Crystal record: Al4P2AsSb (I-42m)

Al4P2AsSb was built from In4P2AsSb (I-42m; itself made from In2PAs by substitution) by replacing In by Al.

We optimised the atoms and lattice with plane-wave r2SCAN in our DFT code, keeping the symmetry. We then ran the hybrid HSE06 (VASP) on the result.

Computing times, on virtual CPUs of a shared AMD EPYC server
Method | k-points | One run
r2SCAN (our DFT code) | 6×6×6 | 51 s on 1 CPU
r2SCAN (VASP) | 6×6×6 | not given
r2SCAN+rVV10 (our DFT code) | 6×6×6 | 27 s on 1 CPU
revM11 (VASP) | 3×3×3 | not given
HSE06 (VASP) | 3×3×3 | not given
One run is the wall time to compute the 8-atom cell from scratch, at fixed geometry with those k-points, plus any analysis of its bands, orbitals and charges, which differs between methods.

Spin-orbit coupling is left out of the properties listed below, though the crystal holds Sb. The formation energy's elemental references include orthorhombic P. For the thermal conductivity, force constants were fitted to randomly displaced supercells, with k-meshes of their own, for the phonons' Boltzmann equation with three-phonon, four-phonon and isotope scattering. The crystal is perfect, ordered and at its 0 K volume, and conduction and scattering by electrons are left out. With r2SCAN or PBEsol, half of about 90 measured crystals came within a fifth and nine in ten within a factor of 2, not counting the softest and most anharmonic, for which no value is given. A random alloy can conduct several times less than an ordered one, and tens of times less if its masses differ widely. A learned potential lacks long-range dipole forces, and is typically 10 to 25% from DFT.

The crystal is tetragonal (I-42m). Its primitive cell in extended XYZ format, in Å:
8
Lattice="-2.8493 2.8493 5.6956 2.8493 -2.8493 5.6956 2.8493 2.8493 -5.6956" pbc="T T T"
P 2.849 0 2.848
P 0 2.849 2.848
As 0 0 5.696
Al 1.496 1.496 -1.525
Al 1.353 -1.353 7.22
Al 1.353 1.353 4.171
Al -1.353 1.353 7.22
Sb 0 0 0

Property | Method and value
Band gap (eV) | r2SCAN gives 1.25, HSE06 gives 1.57
Formation energy (eV/atom) | r2SCAN gives −0.554
Volume per atom (Å³) | r2SCAN gives 23.12
Mean lattice thermal conductivity at 300 K (W/(m K)) | r2SCAN gives 39.4

In r2SCAN the gap is indirect; the valence edge is mainly Sb p, As p and P p. revM11 typically makes a semiconductor's gap 4.3 eV too wide. The hybrid revM11 in the program VASP disagrees on the band gap, giving 5.67 eV. The machine-learned potential PET-OMAD-S disagrees on the formation energy, giving −0.386 eV/atom.

At 0 K, r2SCAN finds no imaginary vibration at the zone centre.